Relaxed structures: Nb2CN

In Nb2CN, every Nb atom was replaced by Ti or Ta. Each began in the structure of Nb2CN, and the atoms and the lattice relaxed within its symmetry.

Nb2CN (P3m1), relaxed in PBEsol (ABINIT):
{"group": "P3m1", "cell": {"a": 3.257, "c": 5.815}, "sites": [["C", "1b", "1/3", "2/3", 0.3669], ["N", "1c", "2/3", "1/3", 0.8653], ["Nb", "1b", "1/3", "2/3", 0.0192], ["Nb", "1c", "2/3", "1/3", 0.5186]]}

Ta2CN (P3m1), relaxed in PBEsol (ABINIT) (doubtful):
{"group": "P3m1", "cell": {"a": 3.231, "c": 5.866}, "sites": [["C", "1b", "1/3", "2/3", 0.367], ["N", "1c", "2/3", "1/3", 0.8635], ["Ta", "1b", "1/3", "2/3", 0.0208], ["Ta", "1c", "2/3", "1/3", 0.5187]]}
